Relaxed structures: SnGeSiO6

In SnGeSiO6, every Ge atom was replaced by C, Zr or Hf. Each began in the structure of SnGeSiO6, and the atoms and the lattice relaxed within its symmetry.

SnHfSiO6 (P2), unstable to distortion according to a learned potential, relaxed in PBE (VASP):
{"group": "P2", "cell": {"a": 5.635, "b": 6.356, "c": 5.741, "beta": 116.77}, "sites": [["Hf", "1c", 0.5, 0.3231, 0], ["O", "2e", 0.1968, 0.5027, 0.8037], ["O", "2e", 0.2344, 0.8518, 0.4132], ["O", "2e", 0.4498, 0.1456, 0.2495], ["Si", "1d", 0.5, 0.9974, 0.5], ["Sn", "1b", 0, 0.6793, 0.5]]}

SnHfSiO6 (P2), held on the lattice of SnGeSiO6, relaxed in PBE (VASP):
{"group": "P2", "cell": {"a": 5.398, "b": 6.035, "c": 5.538, "beta": 118.27}, "sites": [["Hf", "1b", 0, 0.657, 0.5], ["O", "2e", 0.1667, 0.4828, 0.8264], ["O", "2e", 0.2588, 0.8621, 0.4917], ["O", "2e", 0.3601, 0.1653, 0.2244], ["Si", "1d", 0.5, 0.0178, 0.5], ["Sn", "1c", 0.5, 0.3048, 0]]}
